Relaxed structures: NaLiZnGeSe4

In NaLiZnGeSe4, every Ge atom was replaced by Si, Sn or Pb. Each began in the structure of NaLiZnGeSe4, and the atoms and the lattice relaxed within its symmetry.

NaLiZnGeSe4 (Pc), relaxed in r2SCAN (our DFT code):
{"group": "Pc", "cell": {"a": 6.715, "b": 7.053, "c": 10.918, "beta": 127.74}, "sites": [["Ge", "2a", 0.5177, 0.1777, 0.4969], ["Li", "2a", 0.0155, 0.1536, 0.0031], ["Na", "2a", 0.7518, 0.3266, 0.2378], ["Se", "2a", 0.2028, 0.3488, 0.2689], ["Se", "2a", 0.3673, 0.1338, 0.9726], ["Se", "2a", 0.6193, 0.2935, 0.7321], ["Se", "2a", 0.8878, 0.1806, 0.5153], ["Zn", "2a", 0.2718, 0.3089, 0.75]]}

NaLiZnGeSe4 (Pc), relaxed in vdW-DF3-opt2 (Quantum ESPRESSO):
{"group": "Pc", "cell": {"a": 6.731, "b": 7.08, "c": 10.865, "beta": 127.99}, "sites": [["Ge", "2a", 0.5183, 0.1768, 0.4974], ["Li", "2a", 0.0155, 0.1544, 0.0049], ["Na", "2a", 0.7529, 0.3287, 0.2357], ["Se", "2a", 0.1992, 0.3496, 0.2654], ["Se", "2a", 0.3628, 0.1344, 0.9738], ["Se", "2a", 0.6251, 0.2952, 0.7369], ["Se", "2a", 0.8881, 0.1777, 0.5126], ["Zn", "2a", 0.2722, 0.3082, 0.75]]}

NaLiZnGeSe4 (Pc), relaxed in r2SCAN+rVV10+SOC (our DFT code):
{"group": "Pc", "cell": {"a": 6.676, "b": 7.021, "c": 10.847, "beta": 127.77}, "sites": [["Ge", "2a", 0.5183, 0.1774, 0.4971], ["Li", "2a", 0.0153, 0.1558, 0.0042], ["Na", "2a", 0.751, 0.3262, 0.2368], ["Se", "2a", 0.2012, 0.349, 0.2679], ["Se", "2a", 0.365, 0.134, 0.9727], ["Se", "2a", 0.6223, 0.2944, 0.7338], ["Se", "2a", 0.8887, 0.1792, 0.5143], ["Zn", "2a", 0.2723, 0.3089, 0.75]]}

NaLiZnGeSe4 (Pc), relaxed in HSE06 (our DFT code):
{"group": "Pc", "cell": {"a": 6.742, "b": 7.094, "c": 10.924, "beta": 127.86}, "sites": [["Ge", "2a", 0.5172, 0.1779, 0.4968], ["Li", "2a", 0.0148, 0.1519, 0.0019], ["Na", "2a", 0.7538, 0.3263, 0.2383], ["Se", "2a", 0.204, 0.3478, 0.2687], ["Se", "2a", 0.3675, 0.1313, 0.9738], ["Se", "2a", 0.6198, 0.2948, 0.7318], ["Se", "2a", 0.8854, 0.1781, 0.515], ["Zn", "2a", 0.2716, 0.3086, 0.7504]]}

NaLiZnGeSe4 (Pc), relaxed in PBEsol+D3(BJ) (SIESTA):
{"group": "Pc", "cell": {"a": 6.585, "b": 7.049, "c": 10.621, "beta": 128.28}, "sites": [["Ge", "2a", 0.5233, 0.1833, 0.9988], ["Li", "2a", 0.9829, 0.1598, 0.4797], ["Na", "2a", 0.2918, 0.3217, 0.2796], ["Se", "2a", 0.1492, 0.3035, 0.7511], ["Se", "2a", 0.412, 0.1205, 0.5358], ["Se", "2a", 0.6586, 0.3646, 0.231], ["Se", "2a", 0.8814, 0.1743, 0.9957], ["Zn", "2a", 0.7814, 0.3012, 0.7517]]}

NaLiZnSiSe4 (Pc), relaxed in PBEsol (our DFT code):
{"group": "Pc", "cell": {"a": 6.613, "b": 6.936, "c": 10.773, "beta": 127.49}, "sites": [["Li", "2a", 0.0145, 0.1553, 0.0051], ["Na", "2a", 0.7502, 0.3198, 0.2355], ["Se", "2a", 0.2126, 0.3478, 0.275], ["Se", "2a", 0.3637, 0.1235, 0.9704], ["Se", "2a", 0.6204, 0.2922, 0.728], ["Se", "2a", 0.8808, 0.1804, 0.5154], ["Si", "2a", 0.5183, 0.1801, 0.4973], ["Zn", "2a", 0.2736, 0.3062, 0.75]]}

NaLiZnSiSe4 (Pc), relaxed in HSE06 (our DFT code):
{"group": "Pc", "cell": {"a": 6.682, "b": 7.011, "c": 10.82, "beta": 127.74}, "sites": [["Li", "2a", 0.014, 0.1516, 0.0017], ["Na", "2a", 0.7545, 0.3209, 0.2377], ["Se", "2a", 0.2133, 0.3452, 0.2756], ["Se", "2a", 0.369, 0.121, 0.9733], ["Se", "2a", 0.6176, 0.2947, 0.7255], ["Se", "2a", 0.8758, 0.1788, 0.5154], ["Si", "2a", 0.5173, 0.18, 0.4971], ["Zn", "2a", 0.2727, 0.307, 0.7505]]}

NaLiZnSiSe4 (Pc), relaxed in PBEsol+D3(BJ) (SIESTA):
{"group": "Pc", "cell": {"a": 6.534, "b": 6.934, "c": 10.527, "beta": 128.03}, "sites": [["Li", "2a", 0.0184, 0.1625, 0.0149], ["Na", "2a", 0.7426, 0.3152, 0.2253], ["Se", "2a", 0.2076, 0.3585, 0.2747], ["Se", "2a", 0.3485, 0.1138, 0.9677], ["Se", "2a", 0.6391, 0.3024, 0.7384], ["Se", "2a", 0.8785, 0.1732, 0.5073], ["Si", "2a", 0.5222, 0.1837, 0.4997], ["Zn", "2a", 0.2773, 0.3, 0.7487]]}

NaLiZnSnSe4 (Pc), relaxed in PBEsol (our DFT code):
{"group": "Pc", "cell": {"a": 6.805, "b": 7.183, "c": 11.053, "beta": 127.91}, "sites": [["Li", "2a", 0.0178, 0.1574, 0.0042], ["Na", "2a", 0.7516, 0.3363, 0.2398], ["Se", "2a", 0.1835, 0.3535, 0.2533], ["Se", "2a", 0.3588, 0.1568, 0.9719], ["Se", "2a", 0.6259, 0.2923, 0.7467], ["Se", "2a", 0.9102, 0.1748, 0.516], ["Sn", "2a", 0.5166, 0.172, 0.4957], ["Zn", "2a", 0.2697, 0.3139, 0.7489]]}

NaLiZnSnSe4 (Pc), relaxed in HSE06 (our DFT code):
{"group": "Pc", "cell": {"a": 6.876, "b": 7.257, "c": 11.11, "beta": 128.12}, "sites": [["Li", "2a", 0.0167, 0.1563, 0.0015], ["Na", "2a", 0.7553, 0.3346, 0.2414], ["Se", "2a", 0.1852, 0.3516, 0.2549], ["Se", "2a", 0.3629, 0.1524, 0.974], ["Se", "2a", 0.6241, 0.2961, 0.7439], ["Se", "2a", 0.9046, 0.1727, 0.516], ["Sn", "2a", 0.516, 0.1728, 0.4958], ["Zn", "2a", 0.2694, 0.3139, 0.7493]]}

NaLiZnSnSe4 (Pc), relaxed in PBEsol+D3(BJ) (SIESTA):
{"group": "Pc", "cell": {"a": 6.717, "b": 7.131, "c": 10.885, "beta": 128.08}, "sites": [["Li", "2a", 0.0007, 0.1592, 0.4917], ["Na", "2a", 0.2763, 0.3337, 0.264], ["Se", "2a", 0.131, 0.2987, 0.7466], ["Se", "2a", 0.4072, 0.1582, 0.5278], ["Se", "2a", 0.6755, 0.3557, 0.2499], ["Se", "2a", 0.8906, 0.1728, 0.9887], ["Sn", "2a", 0.5253, 0.1714, 0.0033], ["Zn", "2a", 0.7741, 0.3138, 0.7512]]}

NaLiZnPbSe4 (Pc), relaxed in PBEsol (our DFT code):
{"group": "Pc", "cell": {"a": 6.873, "b": 7.26, "c": 11.143, "beta": 128.06}, "sites": [["Li", "2a", 0.0198, 0.1568, 0.0044], ["Na", "2a", 0.7527, 0.3443, 0.2415], ["Pb", "2a", 0.5157, 0.1681, 0.4947], ["Se", "2a", 0.172, 0.3563, 0.245], ["Se", "2a", 0.357, 0.1704, 0.9726], ["Se", "2a", 0.627, 0.2902, 0.7537], ["Se", "2a", 0.9216, 0.175, 0.5162], ["Zn", "2a", 0.2683, 0.3167, 0.7486]]}

NaLiZnPbSe4 (Pc), relaxed in vdW-DF3-opt2 (Quantum ESPRESSO):
{"group": "Pc", "cell": {"a": 6.936, "b": 7.311, "c": 11.158, "beta": 128.39}, "sites": [["Li", "2a", 0.0194, 0.1572, 0.0034], ["Na", "2a", 0.7566, 0.3447, 0.242], ["Pb", "2a", 0.5157, 0.1676, 0.4948], ["Se", "2a", 0.1669, 0.3555, 0.242], ["Se", "2a", 0.3575, 0.1712, 0.9752], ["Se", "2a", 0.6295, 0.2946, 0.7559], ["Se", "2a", 0.9202, 0.1723, 0.5145], ["Zn", "2a", 0.2683, 0.3172, 0.7488]]}

NaLiZnPbSe4 (Pc), relaxed in r2SCAN+rVV10+SOC (our DFT code):
{"group": "Pc", "cell": {"a": 6.877, "b": 7.25, "c": 11.119, "beta": 128.17}, "sites": [["Li", "2a", 0.0125, 0.1581, 0.4965], ["Na", "2a", 0.27, 0.342, 0.258], ["Pb", "2a", 0.526, 0.1687, 0.005], ["Se", "2a", 0.1216, 0.294, 0.7469], ["Se", "2a", 0.4113, 0.1692, 0.5262], ["Se", "2a", 0.6796, 0.3548, 0.2549], ["Se", "2a", 0.8883, 0.1738, 0.9844], ["Zn", "2a", 0.7713, 0.3174, 0.7514]]}

NaLiZnPbSe4 (Pc), relaxed in HSE06 (our DFT code):
{"group": "Pc", "cell": {"a": 6.945, "b": 7.332, "c": 11.202, "beta": 128.31}, "sites": [["Li", "2a", 0.0147, 0.157, 0.4984], ["Na", "2a", 0.2712, 0.3399, 0.2573], ["Pb", "2a", 0.5251, 0.1702, 0.0049], ["Se", "2a", 0.125, 0.2964, 0.7496], ["Se", "2a", 0.4117, 0.1635, 0.5256], ["Se", "2a", 0.6801, 0.3548, 0.2527], ["Se", "2a", 0.8824, 0.1718, 0.9839], ["Zn", "2a", 0.7704, 0.3156, 0.751]]}

NaLiZnPbSe4 (Pc), relaxed in PBEsol+D3(BJ) (SIESTA):
{"group": "Pc", "cell": {"a": 6.782, "b": 7.2, "c": 10.96, "beta": 128.19}, "sites": [["Li", "2a", 0.0188, 0.1549, 0.007], ["Na", "2a", 0.7517, 0.3452, 0.2387], ["Pb", "2a", 0.5169, 0.1657, 0.4952], ["Se", "2a", 0.1636, 0.3556, 0.2402], ["Se", "2a", 0.3524, 0.1749, 0.9748], ["Se", "2a", 0.6371, 0.2947, 0.7603], ["Se", "2a", 0.9244, 0.1753, 0.5116], ["Zn", "2a", 0.2692, 0.3184, 0.749]]}

NaLiZnSnSe4 (Pc), held on the lattice of NaLiZnGeSe4, relaxed in r2SCAN (our DFT code):
{"group": "Pc", "cell": {"a": 6.715, "b": 7.054, "c": 10.918, "beta": 127.74}, "sites": [["Li", "2a", 0.0171, 0.1602, 0.0036], ["Na", "2a", 0.752, 0.3347, 0.2405], ["Se", "2a", 0.1781, 0.3477, 0.2515], ["Se", "2a", 0.359, 0.162, 0.9739], ["Se", "2a", 0.6304, 0.2937, 0.7481], ["Se", "2a", 0.911, 0.1736, 0.5147], ["Sn", "2a", 0.5171, 0.1696, 0.4959], ["Zn", "2a", 0.2695, 0.3174, 0.7484]]}

NaLiZnSnSe4 (Pc), held on the lattice of NaLiZnGeSe4, relaxed in PBEsol (our DFT code):
{"group": "Pc", "cell": {"a": 6.67, "b": 7.019, "c": 10.875, "beta": 127.6}, "sites": [["Li", "2a", 0.0183, 0.1595, 0.0068], ["Na", "2a", 0.7476, 0.3363, 0.238], ["Se", "2a", 0.1786, 0.3491, 0.2514], ["Se", "2a", 0.3539, 0.163, 0.9719], ["Se", "2a", 0.6339, 0.2899, 0.7509], ["Se", "2a", 0.9137, 0.1746, 0.5136], ["Sn", "2a", 0.5182, 0.169, 0.4963], ["Zn", "2a", 0.27, 0.3165, 0.7479]]}

NaLiZnSnSe4 (Pc), held on the lattice of NaLiZnGeSe4, relaxed in HSE06 (our DFT code):
{"group": "Pc", "cell": {"a": 6.741, "b": 7.094, "c": 10.926, "beta": 127.85}, "sites": [["Li", "2a", 0.0163, 0.1596, 0.003], ["Na", "2a", 0.7539, 0.3339, 0.2406], ["Se", "2a", 0.1802, 0.3475, 0.252], ["Se", "2a", 0.3591, 0.1586, 0.9748], ["Se", "2a", 0.6306, 0.2954, 0.7474], ["Se", "2a", 0.908, 0.1713, 0.5142], ["Sn", "2a", 0.5167, 0.1701, 0.4959], ["Zn", "2a", 0.2694, 0.3163, 0.7487]]}

NaLiZnSnSe4 (Pc), held on the lattice of NaLiZnGeSe4, relaxed in PBEsol+D3(BJ) (SIESTA):
{"group": "Pc", "cell": {"a": 6.586, "b": 7.049, "c": 10.622, "beta": 128.29}, "sites": [["Li", "2a", 0.9675, 0.1611, 0.4644], ["Na", "2a", 0.2949, 0.3246, 0.2937], ["Se", "2a", 0.1243, 0.3097, 0.7258], ["Se", "2a", 0.4097, 0.1324, 0.5489], ["Se", "2a", 0.6492, 0.3719, 0.237], ["Se", "2a", 0.919, 0.1719, 0.0043], ["Sn", "2a", 0.5216, 0.1822, 0.9918], ["Zn", "2a", 0.7945, 0.3058, 0.7575]]}
